Relaxed structures: Cd6SSe5

In Cd6SSe5, every Cd atom was replaced by Zn or Hg. Each began in the structure of Cd6SSe5, and the atoms and the lattice relaxed within its symmetry.

Cd6SSe5 (P3m1), relaxed in r2SCAN (our DFT code):
{"group": "P3m1", "cell": {"a": 4.31, "c": 21.086}, "sites": [["Cd", "1b", "1/3", "2/3", 0.0011], ["Cd", "1b", "1/3", "2/3", 0.3389], ["Cd", "1b", "1/3", "2/3", 0.6634], ["Cd", "1c", "2/3", "1/3", 0.17], ["Cd", "1c", "2/3", "1/3", 0.4944], ["Cd", "1c", "2/3", "1/3", 0.8322], ["S", "1b", "1/3", "2/3", 0.4599], ["Se", "1b", "1/3", "2/3", 0.1272], ["Se", "1b", "1/3", "2/3", 0.7895], ["Se", "1c", "2/3", "1/3", 0.2961], ["Se", "1c", "2/3", "1/3", 0.6207], ["Se", "1c", "2/3", "1/3", 0.9584]]}

Cd6SSe5 (P3m1), relaxed in r2SCAN+D3(BJ) (our DFT code):
{"group": "P3m1", "cell": {"a": 4.286, "c": 20.981}, "sites": [["Cd", "1b", "1/3", "2/3", 0.0012], ["Cd", "1b", "1/3", "2/3", 0.339], ["Cd", "1b", "1/3", "2/3", 0.6634], ["Cd", "1c", "2/3", "1/3", 0.1701], ["Cd", "1c", "2/3", "1/3", 0.4943], ["Cd", "1c", "2/3", "1/3", 0.8323], ["S", "1b", "1/3", "2/3", 0.4599], ["Se", "1b", "1/3", "2/3", 0.1272], ["Se", "1b", "1/3", "2/3", 0.7894], ["Se", "1c", "2/3", "1/3", 0.2961], ["Se", "1c", "2/3", "1/3", 0.6206], ["Se", "1c", "2/3", "1/3", 0.9583]]}

Cd6SSe5 (P3m1), relaxed in AM05 (SIESTA):
{"group": "P3m1", "cell": {"a": 4.303, "c": 21.035}, "sites": [["Cd", "1b", "1/3", "2/3", 0.001], ["Cd", "1b", "1/3", "2/3", 0.3393], ["Cd", "1b", "1/3", "2/3", 0.6633], ["Cd", "1c", "2/3", "1/3", 0.1699], ["Cd", "1c", "2/3", "1/3", 0.4942], ["Cd", "1c", "2/3", "1/3", 0.8321], ["S", "1b", "1/3", "2/3", 0.4601], ["Se", "1b", "1/3", "2/3", 0.1272], ["Se", "1b", "1/3", "2/3", 0.7895], ["Se", "1c", "2/3", "1/3", 0.2961], ["Se", "1c", "2/3", "1/3", 0.6207], ["Se", "1c", "2/3", "1/3", 0.9583]]}

Zn6SSe5 (P3m1), relaxed in r2SCAN (our DFT code):
{"group": "P3m1", "cell": {"a": 3.968, "c": 19.555}, "sites": [["S", "1b", "1/3", "2/3", 0.459], ["Se", "1b", "1/3", "2/3", 0.127], ["Se", "1b", "1/3", "2/3", 0.7893], ["Se", "1c", "2/3", "1/3", 0.2957], ["Se", "1c", "2/3", "1/3", 0.6206], ["Se", "1c", "2/3", "1/3", 0.9581], ["Zn", "1b", "1/3", "2/3", 0.0014], ["Zn", "1b", "1/3", "2/3", 0.3394], ["Zn", "1b", "1/3", "2/3", 0.6638], ["Zn", "1c", "2/3", "1/3", 0.1702], ["Zn", "1c", "2/3", "1/3", 0.4946], ["Zn", "1c", "2/3", "1/3", 0.8326]]}

Zn6SSe5 (P3m1), relaxed in r2SCAN+D3(BJ) (our DFT code):
{"group": "P3m1", "cell": {"a": 3.945, "c": 19.456}, "sites": [["S", "1b", "1/3", "2/3", 0.459], ["Se", "1b", "1/3", "2/3", 0.1269], ["Se", "1b", "1/3", "2/3", 0.7893], ["Se", "1c", "2/3", "1/3", 0.2957], ["Se", "1c", "2/3", "1/3", 0.6205], ["Se", "1c", "2/3", "1/3", 0.9581], ["Zn", "1b", "1/3", "2/3", 0.0014], ["Zn", "1b", "1/3", "2/3", 0.3395], ["Zn", "1b", "1/3", "2/3", 0.6638], ["Zn", "1c", "2/3", "1/3", 0.1702], ["Zn", "1c", "2/3", "1/3", 0.4946], ["Zn", "1c", "2/3", "1/3", 0.8326]]}

Zn6SSe5 (P3m1), relaxed in AM05 (SIESTA):
{"group": "P3m1", "cell": {"a": 3.994, "c": 19.617}, "sites": [["S", "1b", "1/3", "2/3", 0.4594], ["Se", "1b", "1/3", "2/3", 0.1273], ["Se", "1b", "1/3", "2/3", 0.7892], ["Se", "1c", "2/3", "1/3", 0.2963], ["Se", "1c", "2/3", "1/3", 0.6202], ["Se", "1c", "2/3", "1/3", 0.9583], ["Zn", "1b", "1/3", "2/3", 0.0014], ["Zn", "1b", "1/3", "2/3", 0.3401], ["Zn", "1b", "1/3", "2/3", 0.6632], ["Zn", "1c", "2/3", "1/3", 0.1704], ["Zn", "1c", "2/3", "1/3", 0.4936], ["Zn", "1c", "2/3", "1/3", 0.8323]]}

Hg6SSe5 (P3m1), relaxed in r2SCAN (our DFT code):
{"group": "P3m1", "cell": {"a": 4.34, "c": 21.319}, "sites": [["Hg", "1b", "1/3", "2/3", 0.0013], ["Hg", "1b", "1/3", "2/3", 0.339], ["Hg", "1b", "1/3", "2/3", 0.6635], ["Hg", "1c", "2/3", "1/3", 0.1702], ["Hg", "1c", "2/3", "1/3", 0.4943], ["Hg", "1c", "2/3", "1/3", 0.8324], ["S", "1b", "1/3", "2/3", 0.4598], ["Se", "1b", "1/3", "2/3", 0.127], ["Se", "1b", "1/3", "2/3", 0.7894], ["Se", "1c", "2/3", "1/3", 0.2958], ["Se", "1c", "2/3", "1/3", 0.6207], ["Se", "1c", "2/3", "1/3", 0.9582]]}

Hg6SSe5 (P3m1), relaxed in AM05 (SIESTA):
{"group": "P3m1", "cell": {"a": 4.36, "c": 21.208}, "sites": [["Hg", "1b", "1/3", "2/3", 0.0008], ["Hg", "1b", "1/3", "2/3", 0.3394], ["Hg", "1b", "1/3", "2/3", 0.6626], ["Hg", "1c", "2/3", "1/3", 0.1699], ["Hg", "1c", "2/3", "1/3", 0.4934], ["Hg", "1c", "2/3", "1/3", 0.8317], ["S", "1b", "1/3", "2/3", 0.4607], ["Se", "1b", "1/3", "2/3", 0.1276], ["Se", "1b", "1/3", "2/3", 0.7895], ["Se", "1c", "2/3", "1/3", 0.2967], ["Se", "1c", "2/3", "1/3", 0.6209], ["Se", "1c", "2/3", "1/3", 0.9585]]}

Hg6SSe5 (P3m1), held on the lattice of Cd6SSe5, relaxed in r2SCAN (our DFT code):
{"group": "P3m1", "cell": {"a": 4.31, "c": 21.088}, "sites": [["Hg", "1b", "1/3", "2/3", 0.0012], ["Hg", "1b", "1/3", "2/3", 0.339], ["Hg", "1b", "1/3", "2/3", 0.6633], ["Hg", "1c", "2/3", "1/3", 0.1701], ["Hg", "1c", "2/3", "1/3", 0.494], ["Hg", "1c", "2/3", "1/3", 0.8323], ["S", "1b", "1/3", "2/3", 0.4602], ["Se", "1b", "1/3", "2/3", 0.1272], ["Se", "1b", "1/3", "2/3", 0.7895], ["Se", "1c", "2/3", "1/3", 0.296], ["Se", "1c", "2/3", "1/3", 0.6207], ["Se", "1c", "2/3", "1/3", 0.9583]]}

Hg6SSe5 (P3m1), held on the lattice of Cd6SSe5, relaxed in AM05 (SIESTA):
{"group": "P3m1", "cell": {"a": 4.303, "c": 21.036}, "sites": [["Hg", "1b", "1/3", "2/3", 0.0011], ["Hg", "1b", "1/3", "2/3", 0.3399], ["Hg", "1b", "1/3", "2/3", 0.6627], ["Hg", "1c", "2/3", "1/3", 0.1703], ["Hg", "1c", "2/3", "1/3", 0.4931], ["Hg", "1c", "2/3", "1/3", 0.8319], ["S", "1b", "1/3", "2/3", 0.4609], ["Se", "1b", "1/3", "2/3", 0.1274], ["Se", "1b", "1/3", "2/3", 0.7892], ["Se", "1c", "2/3", "1/3", 0.2966], ["Se", "1c", "2/3", "1/3", 0.6204], ["Se", "1c", "2/3", "1/3", 0.9582]]}
